Relaxed structures: LaYCuS4

In LaYCuS4 at 15 GPa, every Y atom was replaced by Ga or Bi. Each began in the structure of LaYCuS4, and the atoms and the lattice relaxed at 15 GPa within its symmetry.

LaYCuS4 (I4mm), at 15 GPa, relaxed in PBE (CP2K):
{"group": "I4mm", "cell": {"a": 4.106, "c": 15.0}, "sites": [["Cu", "2a", 0, 0, 0.9629], ["La", "2a", 0, 0, 0.3686], ["S", "2a", 0, 0, 0.1844], ["S", "2a", 0, 0, 0.8142], ["S", "4b", 0, 0.5, 0.0153], ["Y", "2a", 0, 0, 0.6392]]}

LaGaCuS4 (I4mm), at 15 GPa, relaxed in PBEsol (VASP):
{"group": "I4mm", "cell": {"a": 3.862, "c": 15.425}, "sites": [["Cu", "2a", 0, 0, 0.9535], ["Ga", "2a", 0, 0, 0.6522], ["La", "2a", 0, 0, 0.3637], ["S", "2a", 0, 0, 0.1816], ["S", "2a", 0, 0, 0.8117], ["S", "4b", 0, 0.5, 0.0187]]}

LaGaCuS4 (I4mm), at 15 GPa, relaxed in PBE (CP2K):
{"group": "I4mm", "cell": {"a": 3.925, "c": 15.687}, "sites": [["Cu", "2a", 0, 0, 0.9537], ["Ga", "2a", 0, 0, 0.6538], ["La", "2a", 0, 0, 0.3628], ["S", "2a", 0, 0, 0.1826], ["S", "2a", 0, 0, 0.8122], ["S", "4b", 0, 0.5, 0.0175]]}

LaBiCuS4 (I4mm), at 15 GPa, relaxed in PBEsol (VASP):
{"group": "I4mm", "cell": {"a": 4.081, "c": 15.033}, "sites": [["Bi", "2a", 0, 0, 0.6402], ["Cu", "2a", 0, 0, 0.9647], ["La", "2a", 0, 0, 0.3699], ["S", "2a", 0, 0, 0.1848], ["S", "2a", 0, 0, 0.8176], ["S", "4b", 0, 0.5, 0.0114]]}

LaBiCuS4 (I4mm), at 15 GPa, relaxed in PBE (CP2K):
{"group": "I4mm", "cell": {"a": 4.155, "c": 15.252}, "sites": [["Bi", "2a", 0, 0, 0.6408], ["Cu", "2a", 0, 0, 0.966], ["La", "2a", 0, 0, 0.3691], ["S", "2a", 0, 0, 0.1856], ["S", "2a", 0, 0, 0.8183], ["S", "4b", 0, 0.5, 0.0101]]}
